RbTlHg2Sb2 (P-3m1)

This crystal was derived from CsTlZn2Sb2 (P-3m1) by replacing Zn by Hg, then replacing Cs by Rb.

Structure relaxed by PBEsol in the program VASP. Relaxed separately: the hybrid HSE06 (VASP), the machine-learned potential MACE-MPA-0+D3(BJ) and r2SCAN (VASP).

Computing times, on virtual CPUs of a shared Intel Xeon server
Method | k-points | One run
PBEsol (VASP) | 6×6×3 | 41 s on 1 CPU
r2SCAN (VASP) | 6×6×3 | 2 min on 1 CPU
HSE06 (VASP) | 3×3×2 | 85 s on 8 CPUs
r2SCANh (VASP) | 3×3×2 | 2 min on 6 CPUs
MACE-MPA-0+D3(BJ) | n/a | under 1 s on 1 CPU
One run is the wall time to compute the 6-atom cell from scratch, at fixed geometry with those k-points, plus any analysis of its bands, orbitals and charges, which differs between methods. Semilocal runs correct the energies, forces and stresses of HSE06 (VASP) and r2SCANh (VASP) for a coarse k-mesh, and a single run's time leaves them out.

The crystal is trigonal (P-3m1). Its primitive cell in extended XYZ format, in Å:
6
Lattice="4.8424 0 0 -2.4212 4.1936 0 0 0 9.7628" pbc="T T T"
Hg 0 2.796 2.727
Hg 2.421 1.398 7.036
Sb 0 2.796 7.09
Sb 2.421 1.398 2.673
Rb 0 0 0
Tl 0 0 4.881

Property | PBEsol | HSE06 | MACE-MPA-0+D3(BJ) | r2SCAN
Formation energy (eV/atom) | −0.165 | −0.211 | −0.151 | −0.232
Volume per atom (Å³) | 33.04 | 34.70 | 32.65 | 34.84
Bulk modulus (GPa) | 26 | n/a | 27 | 26
Shear modulus (GPa) | 12 | n/a | 11 | 13
Debye temperature from elasticity (K) | 128 | n/a | 123 | 133
Highest TO phonon at Γ (cm⁻¹) | 133 | n/a | 139 | 126

It has no band gap in PBEsol. It has none in HSE06 either. VdW-DF2 in the program VASP disagrees on the volume per atom, giving 39.70 Å³.

At 0 K, PBEsol finds it unstable, with imaginary vibration at the zone centre (down to 34i cm⁻¹), though local-orbital PBEsol in the program SIESTA finds no imaginary vibration at the zone centre.